Relaxed structures: Mg2ZnO3

One point defect at a time was put into Mg2ZnO3: O vacancy (site 1 of 2); Mg vacancy (site 1 of 3); Zn vacancy. The perfect cell has 36 atoms. Its lattice was held, and the atoms relaxed.

Mg2ZnO3 (C2/m), relaxed in PBE (VASP):
{"group": "C2/m", "cell": {"a": 5.245, "b": 9.078, "c": 5.235, "beta": 109.57}, "sites": [["Mg", "2a", 0, 0, 0], ["Mg", "2d", 0, 0.5, 0.5], ["Mg", "4h", 0, 0.1682, 0.5], ["O", "4i", 0.2434, 0, 0.7452], ["O", "8j", 0.2494, 0.1643, 0.2567], ["Zn", "4g", 0, 0.3338, 0]]}

A neutral O vacancy (site 1 of 2) in Mg2ZnO3 (C2/m), 36-atom cell, relaxed in PBE (VASP):
35
Lattice="-0.8713 -4.539 -4.9323 -0.8713 4.539 -4.9323 6.9959 0 -4.9369" pbc="T T T"
O 3.523 -0.013 -13.532
Mg 1.755 -0.006 -12.299
O 5.23 -0.016 -11.12
O 2.641 1.486 -11.12
Zn 3.544 -3.021 -9.869
Mg 3.49 -0.005 -9.85
Zn 6.111 1.498 -9.876
Mg 6.119 4.533 -9.86
Zn 0.892 -1.449 -9.841
Zn 3.49 3.016 -9.847
O 1.737 -3.037 -8.55
O -0.872 -1.507 -8.564
O 4.39 -1.504 -8.614
O -0.905 1.469 -8.563
O 4.356 1.478 -8.593
O 1.737 3.05 -8.577
O 1.784 -0.065 -8.535
Mg -0.004 0.048 -7.46
Mg 5.254 -3.016 -7.41
Mg 2.708 -1.541 -7.442
Mg 5.25 -0.027 -7.416
Mg 2.604 1.505 -7.41
Mg 0 2.99 -7.394
Mg 5.242 3.001 -7.389
O 6.137 -1.504 -6.187
O 3.458 -0.021 -6.169
O 0.89 1.451 -6.178
O 6.118 1.459 -6.212
O 3.508 3.033 -6.183
Zn 1.564 -2.724 -5.157
Zn -0.696 -1.501 -5.059
Mg 1.801 0.077 -4.871
O 0.031 -0.006 -3.671
Mg 0.828 1.465 -2.497
O 1.71 -0.026 -1.246

A neutral Mg vacancy (site 1 of 3) in Mg2ZnO3 (C2/m), 36-atom cell, relaxed in PBE (VASP):
35
Lattice="-0.8713 -4.539 -4.9323 -0.8713 4.539 -4.9323 6.9959 0 -4.9369" pbc="T T T"
O 3.51 -0.009 -13.539
O 2.638 -1.492 -11.128
O 5.23 0.004 -11.141
O 2.655 1.493 -11.135
Mg 3.502 0.007 -9.868
Zn 3.502 3.023 -9.868
Zn 0.834 1.544 -9.782
O -0.953 1.407 -8.682
O 1.746 -3.058 -8.585
O -0.881 -1.493 -8.612
O 4.366 -1.492 -8.607
O 1.775 0.004 -8.594
O 4.349 1.493 -8.6
Mg 5.287 -2.997 -7.415
Mg 2.618 -1.536 -7.398
Mg 5.281 -0.007 -7.427
Mg 0.004 0.066 -7.399
Mg 2.589 1.542 -7.388
Mg 5.258 3.003 -7.406
Mg 2.595 4.532 -7.376
O 0.89 -1.493 -6.186
O 3.495 -0.009 -6.197
O 6.13 1.481 -6.218
O 0.934 -4.424 -6.103
O 6.004 -1.514 -6.086
O 0.962 1.407 -6.116
Zn -0.825 1.544 -5.016
Zn 1.697 3.016 -4.998
Zn -0.817 -1.523 -4.868
Mg 1.742 -0.031 -4.88
Zn 4.374 1.505 -4.935
O 2.743 -1.514 -3.785
O -0.054 0.115 -3.764
Mg 0.876 1.502 -2.467
Mg 0.009 -0.031 -0.054

A neutral Zn vacancy in Mg2ZnO3 (C2/m), 36-atom cell, spin-polarized, relaxed in PBE (VASP):
35
Lattice="-0.8713 -4.539 -4.9323 -0.8713 4.539 -4.9323 6.9959 0 -4.9369" pbc="T T T"
O 3.518 0.014 -13.558
Mg 1.742 -0.036 -12.262
O 2.736 -1.5 -11.172
O 5.237 0.014 -11.111
O 2.652 1.499 -11.11
Zn 3.425 -2.983 -9.855
Mg 3.466 -0.018 -9.854
Zn 0.88 1.406 -9.866
Zn 3.491 3.026 -9.849
O -0.976 -1.5 -8.561
O 4.361 -1.489 -8.595
O -0.892 1.499 -8.622
O 4.394 1.488 -8.635
O 1.737 3.033 -8.597
O 1.827 0.097 -8.539
Mg 0.024 -2.963 -7.478
Mg 0.018 -0.036 -7.47
Mg 5.249 -3.012 -7.402
Mg 2.59 -1.536 -7.444
Mg 5.249 0.007 -7.402
Mg 0.041 3.003 -7.356
Mg 5.249 3.001 -7.402
Mg 2.607 1.576 -7.322
O 0.894 -1.506 -6.203
O 6.138 -1.489 -6.209
O 3.477 -0.001 -6.187
O 0.815 1.406 -6.24
O 6.104 1.488 -6.17
Zn -0.86 -1.513 -4.951
Mg 1.751 0.035 -4.934
Zn -0.794 1.556 -4.945
Mg -0.835 4.521 -4.946
O 0.025 -0.001 -3.681
O 2.688 1.406 -3.628
O 1.676 0.097 -1.329
